Relaxed structures: ZrAg5Sn2

In ZrAg5Sn2, one Sn atom in 8 (site 1 of 2) was replaced by Cd or Bi. All runs used one cell of 32 atoms, in which the atoms and the lattice relaxed.

ZrAg5Sn2 (Pmm2), relaxed in PBEsol (VASP):
{"group": "Pmm2", "cell": {"a": 4.71, "b": 5.992, "c": 5.336}, "sites": [["Ag", "1c", 0.5, 0, 0.3485], ["Ag", "2g", 0, 0.2446, 0.1615], ["Ag", "2h", 0.5, 0.2478, 0.8465], ["Sn", "1a", 0, 0, 0.6783], ["Sn", "1d", 0.5, 0.5, 0.3051], ["Zr", "1b", 0, 0.5, 0.6522]]}

Cd substituting for Sn (site 1 of 2) in ZrAg5Sn2 (Pmm2), 1 in 8, relaxed in r2SCAN (VASP):
{"group": "Imm2", "cell": {"a": 9.473, "b": 11.989, "c": 10.967}, "sites": [["Ag", "4c", 0.2463, 0, 0.6815], ["Ag", "4c", 0.2498, 0, 0.1772], ["Ag", "4d", 0, 0.1201, 0.5848], ["Ag", "4d", 0, 0.1234, 0.0718], ["Ag", "4d", 0, 0.3768, 0.5753], ["Ag", "4d", 0, 0.3793, 0.0823], ["Ag", "8e", 0.2468, 0.1256, 0.9209], ["Ag", "8e", 0.2488, 0.1249, 0.4266], ["Cd", "2a", 0, 0, 0.8436], ["Sn", "2a", 0, 0, 0.3433], ["Sn", "2b", 0, 0.5, 0.343], ["Sn", "2b", 0, 0.5, 0.8465], ["Sn", "8e", 0.2496, 0.2486, 0.1516], ["Zr", "4d", 0, 0.248, 0.3203], ["Zr", "4d", 0, 0.2552, 0.8201]]}

Cd substituting for Sn (site 1 of 2) in ZrAg5Sn2 (Pmm2), 1 in 8, relaxed in PBEsol (VASP):
{"group": "Imm2", "cell": {"a": 9.447, "b": 12.035, "c": 10.542}, "sites": [["Ag", "4c", 0.2465, 0, 0.6765], ["Ag", "4c", 0.2498, 0.5, 0.6726], ["Ag", "4d", 0, 0.1207, 0.5858], ["Ag", "4d", 0, 0.1225, 0.0769], ["Ag", "4d", 0, 0.3771, 0.5792], ["Ag", "4d", 0, 0.3786, 0.084], ["Ag", "8e", 0.2471, 0.1235, 0.9194], ["Ag", "8e", 0.2491, 0.1227, 0.4237], ["Cd", "2a", 0, 0, 0.8412], ["Sn", "2a", 0, 0, 0.3373], ["Sn", "2b", 0, 0.5, 0.3395], ["Sn", "2b", 0, 0.5, 0.84], ["Sn", "8e", 0.2497, 0.2493, 0.1516], ["Zr", "4d", 0, 0.2487, 0.3288], ["Zr", "4d", 0, 0.2539, 0.8278]]}

Bi substituting for Sn (site 1 of 2) in ZrAg5Sn2 (Pmm2), 1 in 8, relaxed in r2SCAN (VASP):
{"group": "Imm2", "cell": {"a": 9.412, "b": 11.791, "c": 11.501}, "sites": [["Ag", "4c", 0.2398, 0.5, 0.1618], ["Ag", "4c", 0.2499, 0.5, 0.682], ["Ag", "4d", 0, 0.1211, 0.082], ["Ag", "4d", 0, 0.1241, 0.5718], ["Ag", "4d", 0, 0.3727, 0.0691], ["Ag", "4d", 0, 0.3783, 0.5816], ["Ag", "8e", 0.2459, 0.3712, 0.4349], ["Ag", "8e", 0.2492, 0.1289, 0.4234], ["Bi", "2a", 0, 0, 0.8447], ["Sn", "2a", 0, 0, 0.3469], ["Sn", "2b", 0, 0.5, 0.3522], ["Sn", "2b", 0, 0.5, 0.8468], ["Sn", "8e", 0.2491, 0.247, 0.6567], ["Zr", "4d", 0, 0.2495, 0.8142], ["Zr", "4d", 0, 0.2526, 0.3123]]}

Bi substituting for Sn (site 1 of 2) in ZrAg5Sn2 (Pmm2), 1 in 8, relaxed in PBEsol (VASP) (doubtful: it relaxed to a cell whose proportions differ from the given one's by over 8%):
{"group": "Imm2", "cell": {"a": 9.45, "b": 11.95, "c": 10.784}, "sites": [["Ag", "4c", 0.2409, 0.5, 0.1665], ["Ag", "4c", 0.2486, 0, 0.174], ["Ag", "4d", 0, 0.1228, 0.0841], ["Ag", "4d", 0, 0.1243, 0.5755], ["Ag", "4d", 0, 0.3751, 0.0767], ["Ag", "4d", 0, 0.3773, 0.5841], ["Ag", "8e", 0.2459, 0.3742, 0.4288], ["Ag", "8e", 0.25, 0.1252, 0.4215], ["Bi", "2a", 0, 0, 0.8337], ["Sn", "2a", 0, 0, 0.3396], ["Sn", "2b", 0, 0.5, 0.3413], ["Sn", "2b", 0, 0.5, 0.8377], ["Sn", "8e", 0.249, 0.2475, 0.6558], ["Zr", "4d", 0, 0.2494, 0.8274], ["Zr", "4d", 0, 0.2512, 0.3235]]}
